Relaxed structures: Zr2Ti2VC5

One point defect at a time was put into Zr2Ti2VC5: Ti vacancy; V-on-Ti antisite; V vacancy. The perfect cell has 40 atoms. Its lattice was held, and the atoms relaxed.

A neutral Ti vacancy in Zr2Ti2VC5 (R-3m), 40-atom cell, relaxed in r2SCAN:
{"group": "R3m", "cell": {"a": 6.312, "c": 38.388}, "sites": [["C", "3a", 0, 0, 0.1971], ["C", "3a", 0, 0, 0.4065], ["C", "3a", 0, 0, 0.5931], ["C", "3a", 0, 0, 0.8042], ["C", "3a", 0, 0, 0.9995], ["C", "9b", 0.0006, 0.5003, 0.8031], ["C", "9b", 0.001, 0.5005, 0.4063], ["C", "9b", 0.006, 0.503, 0.1942], ["C", "9b", 0.167, 0.334, 0.3335], ["C", "9b", 0.1737, 0.3473, 0.9276], ["Ti", "3a", 0, 0, 0.1058], ["Ti", "9b", 0.0018, 0.5009, 0.1049], ["Ti", "9b", 0.0072, 0.5036, 0.8961], ["V", "3a", 0, 0, 0.501], ["V", "9b", 0.0106, 0.5053, 0.5013], ["Zr", "3a", 0, 0, 0.2984], ["Zr", "3a", 0, 0, 0.703], ["Zr", "9b", 0.0012, 0.5006, 0.7028], ["Zr", "9b", 0.1678, 0.3355, 0.6289]]}

A neutral Ti vacancy in Zr2Ti2VC5 (R-3m), 40-atom cell, relaxed in PBEsol:
{"group": "R3m", "cell": {"a": 6.264, "c": 38.051}, "sites": [["C", "3a", 0, 0, 0.0929], ["C", "3a", 0, 0, 0.3041], ["C", "3a", 0, 0, 0.4995], ["C", "3a", 0, 0, 0.6968], ["C", "3a", 0, 0, 0.9066], ["C", "9b", 0.0007, 0.5003, 0.9065], ["C", "9b", 0.0036, 0.5018, 0.6948], ["C", "9b", 0.1668, 0.3337, 0.6368], ["C", "9b", 0.1669, 0.3339, 0.8333], ["C", "9b", 0.1727, 0.3453, 0.4272], ["Ti", "3a", 0, 0, 0.6059], ["Ti", "9b", 0.0012, 0.5006, 0.6051], ["Ti", "9b", 0.0055, 0.5028, 0.3957], ["V", "3a", 0, 0, 0.0007], ["V", "9b", 0.0089, 0.5045, 0.0012], ["Zr", "3a", 0, 0, 0.2032], ["Zr", "3a", 0, 0, 0.7981], ["Zr", "9b", 0.0011, 0.5005, 0.203], ["Zr", "9b", 0.1675, 0.3351, 0.1289]]}

A neutral V-on-Ti antisite in Zr2Ti2VC5 (R-3m), 40-atom cell, relaxed in r2SCAN:
{"group": "R3m", "cell": {"a": 6.312, "c": 38.388}, "sites": [["C", "3a", 0, 0, 0.1968], ["C", "3a", 0, 0, 0.4062], ["C", "3a", 0, 0, 0.5935], ["C", "3a", 0, 0, 0.8037], ["C", "3a", 0, 0, 0.9997], ["C", "9b", 0, 0.5, 0.4062], ["C", "9b", 0.0005, 0.5002, 0.9997], ["C", "9b", 0.0045, 0.5022, 0.5931], ["C", "9b", 0.1671, 0.3341, 0.1371], ["C", "9b", 0.1693, 0.3386, 0.5303], ["Ti", "3a", 0, 0, 0.1053], ["Ti", "9b", 0.0001, 0.5, 0.1051], ["Ti", "9b", 0.1667, 0.3334, 0.2282], ["V", "3a", 0, 0, 0.5004], ["V", "3a", 0, 0, 0.8949], ["V", "9b", 0.0036, 0.5018, 0.5005], ["Zr", "3a", 0, 0, 0.2963], ["Zr", "3a", 0, 0, 0.703], ["Zr", "9b", 0.1667, 0.3334, 0.0364], ["Zr", "9b", 0.1668, 0.3336, 0.63]]}

A neutral V-on-Ti antisite in Zr2Ti2VC5 (R-3m), 40-atom cell, relaxed in PBEsol:
{"group": "R3m", "cell": {"a": 6.264, "c": 38.051}, "sites": [["C", "3a", 0, 0, 0.0933], ["C", "3a", 0, 0, 0.3038], ["C", "3a", 0, 0, 0.4997], ["C", "3a", 0, 0, 0.6967], ["C", "3a", 0, 0, 0.9064], ["C", "9b", 0.0005, 0.5002, 0.4997], ["C", "9b", 0.0049, 0.5024, 0.0929], ["C", "9b", 0.1667, 0.3334, 0.2398], ["C", "9b", 0.167, 0.334, 0.6372], ["C", "9b", 0.1691, 0.3383, 0.0302], ["Ti", "3a", 0, 0, 0.6054], ["Ti", "9b", 0.0001, 0.5, 0.6051], ["Ti", "9b", 0.1668, 0.3335, 0.7281], ["V", "3a", 0, 0, 0.0005], ["V", "3a", 0, 0, 0.3948], ["V", "9b", 0.0032, 0.5016, 0.0005], ["Zr", "3a", 0, 0, 0.2031], ["Zr", "3a", 0, 0, 0.7962], ["Zr", "9b", 0.1667, 0.3334, 0.5365], ["Zr", "9b", 0.1668, 0.3336, 0.13]]}

A neutral V vacancy in Zr2Ti2VC5 (R-3m), 40-atom cell, relaxed in r2SCAN:
{"group": "R-3m", "cell": {"a": 6.312, "c": 38.388}, "sites": [["C", "3b", 0, 0, 0.5], ["C", "6c", 0, 0, 0.0926], ["C", "6c", 0, 0, 0.3037], ["C", "9d", 0, 0.5, 0.5], ["C", "18h", 0.0009, 0.5005, 0.9063], ["C", "18h", 0.0167, 0.5084, 0.3036], ["Ti", "6c", 0, 0, 0.3959], ["Ti", "18h", 0.0044, 0.5022, 0.6062], ["V", "9e", 0, 0.5, 0], ["Zr", "6c", 0, 0, 0.2035], ["Zr", "18h", 0.0003, 0.5001, 0.7968]]}

A neutral V vacancy in Zr2Ti2VC5 (R-3m), 40-atom cell, relaxed in PBEsol:
{"group": "R-3m", "cell": {"a": 6.264, "c": 38.051}, "sites": [["C", "3b", 0, 0, 0.5], ["C", "6c", 0, 0, 0.0925], ["C", "6c", 0, 0, 0.3037], ["C", "9d", 0, 0.5, 0.5], ["C", "18h", 0.0006, 0.5003, 0.9067], ["C", "18h", 0.0145, 0.5073, 0.304], ["Ti", "6c", 0, 0, 0.3958], ["Ti", "18h", 0.0038, 0.5019, 0.6063], ["V", "9e", 0, 0.5, 0], ["Zr", "6c", 0, 0, 0.2035], ["Zr", "18h", 0.0004, 0.5002, 0.7967]]}
